Relaxed structures: MgSe

In MgSe, one Se atom in 16 was replaced by P, As or Bi. All runs used one cell of 32 atoms, in which the atoms and the lattice relaxed.

P substituting for Se in MgSe (P42/mnm), 1 in 16, spin-polarized, relaxed in HSE06:
{"group": "Imm2", "cell": {"a": 10.071, "b": 17.122, "c": 10.195}, "sites": [["Mg", "4c", 0.1645, 0.5, 0.0092], ["Mg", "4c", 0.1728, 0, 0.9969], ["Mg", "4d", 0, 0.1242, 0.3239], ["Mg", "4d", 0, 0.1242, 0.6683], ["Mg", "4d", 0, 0.3728, 0.3331], ["Mg", "4d", 0, 0.3754, 0.6759], ["Mg", "8e", 0.1715, 0.2505, 0.9986], ["P", "2b", 0, 0.5, 0.8071], ["Se", "2a", 0, 0, 0.1854], ["Se", "2a", 0, 0, 0.8076], ["Se", "2b", 0, 0.5, 0.2011], ["Se", "4d", 0, 0.2479, 0.8089], ["Se", "4d", 0, 0.2506, 0.189], ["Se", "8e", 0.1903, 0.3743, 0.5027], ["Se", "8e", 0.1913, 0.1234, 0.4958]]}

P substituting for Se in MgSe (P42/mnm), 1 in 16, spin-polarized, relaxed in PBEsol:
{"group": "Imm2", "cell": {"a": 10.014, "b": 17.157, "c": 10.128}, "sites": [["Mg", "4c", 0.1635, 0.5, 0.9918], ["Mg", "4c", 0.1734, 0, 0.0034], ["Mg", "4d", 0, 0.1238, 0.3327], ["Mg", "4d", 0, 0.1244, 0.6779], ["Mg", "4d", 0, 0.373, 0.6658], ["Mg", "4d", 0, 0.3758, 0.3213], ["Mg", "8e", 0.1718, 0.2505, 0.0016], ["P", "2b", 0, 0.5, 0.192], ["Se", "2a", 0, 0, 0.1935], ["Se", "2a", 0, 0, 0.8146], ["Se", "2b", 0, 0.5, 0.7969], ["Se", "4d", 0, 0.2472, 0.1923], ["Se", "4d", 0, 0.2513, 0.8103], ["Se", "8e", 0.1911, 0.3743, 0.4956], ["Se", "8e", 0.1922, 0.1233, 0.5058]]}

P substituting for Se in MgSe (P42/mnm), 1 in 16, spin-polarized, relaxed in r2SCAN:
{"group": "Imm2", "cell": {"a": 10.046, "b": 17.139, "c": 10.163}, "sites": [["Mg", "4c", 0.164, 0.5, 0.0089], ["Mg", "4c", 0.1726, 0, 0.9968], ["Mg", "4d", 0, 0.1241, 0.6676], ["Mg", "4d", 0, 0.1242, 0.3237], ["Mg", "4d", 0, 0.373, 0.3337], ["Mg", "4d", 0, 0.3754, 0.6764], ["Mg", "8e", 0.1712, 0.2505, 0.9985], ["P", "2b", 0, 0.5, 0.8071], ["Se", "2a", 0, 0, 0.186], ["Se", "2a", 0, 0, 0.8066], ["Se", "2b", 0, 0.5, 0.2022], ["Se", "4d", 0, 0.2477, 0.808], ["Se", "4d", 0, 0.2508, 0.1898], ["Se", "8e", 0.1912, 0.3743, 0.5032], ["Se", "8e", 0.1922, 0.1234, 0.4953]]}

As substituting for Se in MgSe (P42/mnm), 1 in 16, spin-polarized, relaxed in HSE06:
{"group": "Imm2", "cell": {"a": 10.074, "b": 17.16, "c": 10.23}, "sites": [["As", "2b", 0, 0.5, 0.8044], ["Mg", "4c", 0.1665, 0.5, 0.013], ["Mg", "4c", 0.1733, 0, 0.9979], ["Mg", "4d", 0, 0.1238, 0.6698], ["Mg", "4d", 0, 0.124, 0.3249], ["Mg", "4d", 0, 0.3722, 0.6715], ["Mg", "4d", 0, 0.3723, 0.3319], ["Mg", "8e", 0.1712, 0.2509, 0.9984], ["Se", "2a", 0, 0, 0.186], ["Se", "2a", 0, 0, 0.8091], ["Se", "2b", 0, 0.5, 0.2026], ["Se", "4d", 0, 0.2474, 0.8092], ["Se", "4d", 0, 0.25, 0.1887], ["Se", "8e", 0.1907, 0.1235, 0.4973], ["Se", "8e", 0.191, 0.3737, 0.5002]]}

As substituting for Se in MgSe (P42/mnm), 1 in 16, spin-polarized, relaxed in PBEsol:
{"group": "Imm2", "cell": {"a": 10.014, "b": 17.189, "c": 10.168}, "sites": [["As", "2b", 0, 0.5, 0.8049], ["Mg", "4c", 0.1653, 0.5, 0.0125], ["Mg", "4c", 0.1738, 0, 0.9976], ["Mg", "4d", 0, 0.1234, 0.6688], ["Mg", "4d", 0, 0.1241, 0.3232], ["Mg", "4d", 0, 0.3723, 0.3329], ["Mg", "4d", 0, 0.3724, 0.6738], ["Mg", "8e", 0.1715, 0.251, 0.9983], ["Se", "2a", 0, 0, 0.1859], ["Se", "2a", 0, 0, 0.808], ["Se", "2b", 0, 0.5, 0.2051], ["Se", "4d", 0, 0.2467, 0.8082], ["Se", "4d", 0, 0.2505, 0.1894], ["Se", "8e", 0.1916, 0.1233, 0.4958], ["Se", "8e", 0.1918, 0.3737, 0.5017]]}

As substituting for Se in MgSe (P42/mnm), 1 in 16, spin-polarized, relaxed in r2SCAN:
{"group": "Imm2", "cell": {"a": 10.046, "b": 17.174, "c": 10.196}, "sites": [["As", "2b", 0, 0.5, 0.8044], ["Mg", "4c", 0.1658, 0.5, 0.0125], ["Mg", "4c", 0.1731, 0, 0.9979], ["Mg", "4d", 0, 0.1237, 0.6692], ["Mg", "4d", 0, 0.1241, 0.3247], ["Mg", "4d", 0, 0.3724, 0.672], ["Mg", "4d", 0, 0.3724, 0.3325], ["Mg", "8e", 0.171, 0.2509, 0.9984], ["Se", "2a", 0, 0, 0.1867], ["Se", "2a", 0, 0, 0.8081], ["Se", "2b", 0, 0.5, 0.2037], ["Se", "4d", 0, 0.2472, 0.8083], ["Se", "4d", 0, 0.2502, 0.1896], ["Se", "8e", 0.1916, 0.1235, 0.4968], ["Se", "8e", 0.1918, 0.3737, 0.5007]]}

Bi substituting for Se in MgSe (P42/mnm), 1 in 16, spin-polarized, relaxed in HSE06:
{"group": "Imm2", "cell": {"a": 10.076, "b": 17.272, "c": 10.335}, "sites": [["Bi", "2b", 0, 0.5, 0.7978], ["Mg", "4c", 0.1715, 0.5, 0.0254], ["Mg", "4c", 0.1748, 0, 0.9999], ["Mg", "4d", 0, 0.1229, 0.6737], ["Mg", "4d", 0, 0.1233, 0.327], ["Mg", "4d", 0, 0.3624, 0.6589], ["Mg", "4d", 0, 0.3705, 0.329], ["Mg", "8e", 0.1703, 0.2521, 0.9979], ["Se", "2a", 0, 0, 0.1869], ["Se", "2a", 0, 0, 0.8127], ["Se", "2b", 0, 0.5, 0.2087], ["Se", "4d", 0, 0.2458, 0.8101], ["Se", "4d", 0, 0.2484, 0.1879], ["Se", "8e", 0.1889, 0.1238, 0.5012], ["Se", "8e", 0.1931, 0.372, 0.4935]]}

Bi substituting for Se in MgSe (P42/mnm), 1 in 16, spin-polarized, relaxed in PBEsol:
{"group": "Imm2", "cell": {"a": 10.009, "b": 17.313, "c": 10.274}, "sites": [["Bi", "2b", 0, 0.5, 0.7966], ["Mg", "4c", 0.1705, 0.5, 0.0255], ["Mg", "4c", 0.1756, 0, 0.0002], ["Mg", "4d", 0, 0.1225, 0.6737], ["Mg", "4d", 0, 0.1232, 0.3263], ["Mg", "4d", 0, 0.3621, 0.6594], ["Mg", "4d", 0, 0.3702, 0.3289], ["Mg", "8e", 0.1707, 0.2524, 0.998], ["Se", "2a", 0, 0, 0.1873], ["Se", "2a", 0, 0, 0.8122], ["Se", "2b", 0, 0.5, 0.2114], ["Se", "4d", 0, 0.2455, 0.8093], ["Se", "4d", 0, 0.2482, 0.1887], ["Se", "8e", 0.1899, 0.1235, 0.5005], ["Se", "8e", 0.1942, 0.3719, 0.4936]]}

Bi substituting for Se in MgSe (P42/mnm), 1 in 16, spin-polarized, relaxed in r2SCAN:
{"group": "Imm2", "cell": {"a": 10.047, "b": 17.287, "c": 10.309}, "sites": [["Bi", "2b", 0, 0.5, 0.7971], ["Mg", "4c", 0.1708, 0.5, 0.0252], ["Mg", "4c", 0.1747, 0, 0.0001], ["Mg", "4d", 0, 0.1228, 0.6734], ["Mg", "4d", 0, 0.1233, 0.3273], ["Mg", "4d", 0, 0.3623, 0.6587], ["Mg", "4d", 0, 0.3705, 0.3291], ["Mg", "8e", 0.1701, 0.2521, 0.9979], ["Se", "2a", 0, 0, 0.1877], ["Se", "2a", 0, 0, 0.8121], ["Se", "2b", 0, 0.5, 0.2099], ["Se", "4d", 0, 0.2457, 0.8092], ["Se", "4d", 0, 0.2483, 0.1887], ["Se", "8e", 0.1898, 0.1237, 0.5012], ["Se", "8e", 0.1939, 0.3719, 0.4934]]}
